Relaxed structures: GaAl5P3Sb3

In GaAl5P3Sb3, every Sb atom was replaced by As or Bi. Each began in the structure of GaAl5P3Sb3, and the atoms and the lattice relaxed within its symmetry.

GaAl5P3As3 (Pmm2), relaxed in r2SCAN (VASP):
{"group": "Pmm2", "cell": {"a": 3.942, "b": 11.831, "c": 5.562}, "sites": [["Al", "1c", 0.5, 0, 0.507], ["Al", "2g", 0, 0.1603, 0.0078], ["Al", "2h", 0.5, 0.3269, 0.4921], ["As", "1d", 0.5, 0.5, 0.2499], ["As", "2g", 0, 0.3279, 0.7492], ["Ga", "1b", 0, 0.5, 0.9925], ["P", "1a", 0, 0, 0.7511], ["P", "2h", 0.5, 0.1613, 0.2507]]}

GaAl5P3As3 (Pmm2), relaxed in PBEsol (VASP):
{"group": "Pmm2", "cell": {"a": 3.943, "b": 11.833, "c": 5.56}, "sites": [["Al", "1c", 0.5, 0, 0.5075], ["Al", "2g", 0, 0.1601, 0.0082], ["Al", "2h", 0.5, 0.3266, 0.4916], ["As", "1d", 0.5, 0.5, 0.2491], ["As", "2g", 0, 0.328, 0.7497], ["Ga", "1b", 0, 0.5, 0.9923], ["P", "1a", 0, 0, 0.7509], ["P", "2h", 0.5, 0.1609, 0.2506]]}

GaAl5P3Bi3 (Pmm2), relaxed in PBEsol (VASP):
{"group": "Pmm2", "cell": {"a": 4.154, "b": 12.663, "c": 5.787}, "sites": [["Al", "1c", 0.5, 0, 0.5261], ["Al", "2g", 0, 0.1397, 0.0297], ["Al", "2h", 0.5, 0.3037, 0.4632], ["Bi", "1d", 0.5, 0.5, 0.2574], ["Bi", "2g", 0, 0.3131, 0.7536], ["Ga", "1b", 0, 0.5, 0.9694], ["P", "1a", 0, 0, 0.7523], ["P", "2h", 0.5, 0.1427, 0.2509]]}

GaAl5P3As3 (Pmm2), held on the lattice of GaAl5P3Sb3, relaxed in r2SCAN (VASP):
{"group": "Pmm2", "cell": {"a": 4.109, "b": 12.426, "c": 5.763}, "sites": [["Al", "1c", 0.5, 0, 0.5053], ["Al", "2g", 0, 0.16, 0.0066], ["Al", "2h", 0.5, 0.3263, 0.4926], ["As", "1d", 0.5, 0.5, 0.2505], ["As", "2g", 0, 0.3278, 0.7489], ["Ga", "1b", 0, 0.5, 0.9939], ["P", "1a", 0, 0, 0.7519], ["P", "2h", 0.5, 0.1613, 0.2511]]}

GaAl5P3As3 (Pmm2), held on the lattice of GaAl5P3Sb3, relaxed in PBEsol (VASP):
{"group": "Pmm2", "cell": {"a": 4.104, "b": 12.407, "c": 5.747}, "sites": [["Al", "1c", 0.5, 0, 0.5059], ["Al", "2g", 0, 0.1598, 0.007], ["Al", "2h", 0.5, 0.3261, 0.492], ["As", "1d", 0.5, 0.5, 0.2497], ["As", "2g", 0, 0.3279, 0.7495], ["Ga", "1b", 0, 0.5, 0.9933], ["P", "1a", 0, 0, 0.7518], ["P", "2h", 0.5, 0.161, 0.2511]]}
